Crystal record: Ir3Ru2PtSi3 (Amm2)

This crystal was modelled from PdNiSi (P-62m) by replacing Ni by Ru, then replacing 33.3% of the Ru by Pt in an ordered pattern, then replacing Pd by Ir.

VASP relaxed the cell in PBEsol, with PBE PAW potentials (Si, Ru_pv, Ir, Pt), a 450 eV cutoff, Gaussian smearing of 0.1 eV. A copy was also relaxed with the machine-learned potential PET-OMat-S.

Computing times, on virtual CPUs of a shared server
Method | k-points | One run
PBEsol (VASP) | 6×6×8 | 2.6 min on 1 CPU
PET-OMat-S | n/a | under 1 s on 1 CPU
One run is the wall time to compute the 9-atom cell from scratch, at fixed geometry with those k-points, plus any analysis of its bands, orbitals and charges, which differs between methods.

A machine-learned potential finds that this structure, once disturbed, distorts and gains at least 12 meV per atom. The density of states is a broadened average over interpolated bands, and can be 20% or more from the value at the Fermi level itself.

The crystal is orthorhombic (Amm2). Its primitive cell in extended XYZ format, in Å:
9
Lattice="0 -5.1473 3.2011 0 5.1473 3.2011 -3.7663 0 0" pbc="T T T"
Si 0 -1.741 3.125
Si 0 1.741 3.125
Si -1.883 0 6.381
Pt 0 0 4.663
Ru 0 -1.311 0.833
Ru 0 1.311 0.833
Ir -1.883 0 2.445
Ir -1.883 -2.961 2.101
Ir -1.883 2.961 2.101

At 0 K, PET-OMat-S finds it unstable against strain.

Property | Method and value
Formation energy (eV/atom) | PBEsol gives −0.368, PET-OMat-S gives −0.360
Volume per atom (Å³) | PBEsol gives 13.79, PET-OMat-S gives 14.30
Density of states at E_F (states/eV per atom) | PBEsol gives 0.77

It has no band gap in PBEsol, and the states at the Fermi level are mainly Ir d and Ru d.